Computed properties of Hf3NbBi2P2 (P3m1)

This crystal was built from Hf3ZrBi2P2 (P3m1) by replacing Zr by Nb.

Method
The geometry is from r2SCAN (500 eV cutoff) under symmetry constraints. Values from PBEsol and the machine-learned potential PET-OMAD-S follow a separate relaxation.

Computing times, on virtual CPUs of a shared Intel Xeon server
Method | k-points | One run
r2SCAN | 12×12×3 | 3.4 min on 1 CPU
PBEsol | 12×12×3 | 97 s on 1 CPU
HSE06 | 10×10×3 | 1.8 min on 8 CPUs
PET-OMAD-S | n/a | under 1 s on 1 CPU
PBEsol+DMFT (w2dynamics) | 10×10×2 | not given
One run is the wall time to compute the 8-atom cell from scratch, at fixed geometry with those k-points, plus any analysis of its bands, orbitals and charges, which differs between methods. DMFT's k-points and times are for primitive cells, which can have fewer atoms, and one run covers its bands and all the iterations of its loop.

The formation energy's elemental references include orthorhombic P. The density of states is a broadened average over interpolated bands, and can be 20% or more from the value at the Fermi level itself.

Properties
Property | r2SCAN | PBEsol | PET-OMAD-S
Formation energy (eV/atom) | −0.797 | −0.776 | −0.775
Volume per atom (Å³) | 20.83 | 20.32 | 20.31
Bulk modulus (GPa) | n/a | 126 | 121
Density of states at E_F (states/eV per atom) | 0.34 | 0.34 | n/a
Shear modulus (GPa) | n/a | 68 | 59
Debye temperature from elasticity (K) | n/a | 297 | 278
Highest phonon at Γ (cm⁻¹) | 391 | 407 | 406

It has no band gap in r2SCAN, and the states at the Fermi level are mainly Hf d and Nb d. It has none in HSE06 either. Dynamical mean-field theory (PBEsol+DMFT in w2dynamics; U = 3 eV and J = 0.48 eV on Nb d; a static U of 2 eV on P p) describes the paramagnet at 600 K. Such results depend on U and J, and some true Mott insulators stay metals. The paramagnet is a Fermi liquid. It has a mass enhancement of 1.1 and no large unscreened d moment.

Stability
At 0 K, r2SCAN finds no imaginary vibration at the zone centre, though PET-OMAD-S finds it unstable, with imaginary vibration in a supercell of 32 atoms (down to 69i cm⁻¹).

Structure
The crystal is trigonal (P3m1). Its primitive cell in extended XYZ format, in Å:
8
Lattice="3.8136 0 0 -1.9068 3.3027 0 0 0 13.2299" pbc="T T T"
P 1.907 1.101 5.317
P 1.907 1.101 11.873
Nb 0 2.202 10.691
Hf 0 0 13.158
Hf 0 0 4.015
Hf 0 2.202 6.616
Bi 0 0 8.69
Bi 0 2.202 1.973